Relaxed structures: H2TeNF5

Hydrostatic pressure was applied to H2TeNF5. The atoms and the lattice relaxed at each pressure.

H2TeNF5 (P21), relaxed in rev-vdW-DF2 (VASP):
{"group": "P2_1", "cell": {"a": 5.15, "b": 8.873, "c": 5.183, "beta": 112.16}, "sites": [["F", "2a", 0.2094, 0.1578, 0.5272], ["F", "2a", 0.2219, 0.0105, 0.9744], ["F", "2a", 0.2243, 0.2976, 0.9778], ["F", "2a", 0.2247, 0.826, 0.4589], ["F", "2a", 0.2261, 0.6569, 0.0248], ["H", "2a", 0.2971, 0.5305, 0.7084], ["H", "2a", 0.4562, 0.5051, 0.4837], ["N", "2a", 0.2656, 0.5013, 0.506], ["Te", "2a", 0.0207, 0.6558, 0.2618]]}

H2TeNF5 (P21), at 1.5 GPa, relaxed in rev-vdW-DF2 (VASP):
{"group": "P2_1", "cell": {"a": 5.011, "b": 8.651, "c": 5.026, "beta": 111.5}, "sites": [["F", "2a", 0.2225, 0.1595, 0.5283], ["F", "2a", 0.2266, 0.6634, 0.0092], ["F", "2a", 0.2289, 0.3074, 0.9826], ["F", "2a", 0.2317, 0.8275, 0.4689], ["F", "2a", 0.2345, 0.0125, 0.9914], ["H", "2a", 0.3149, 0.5318, 0.707], ["H", "2a", 0.4405, 0.4857, 0.4519], ["N", "2a", 0.2568, 0.4955, 0.4977], ["Te", "2a", 0.0162, 0.6581, 0.2559]]}
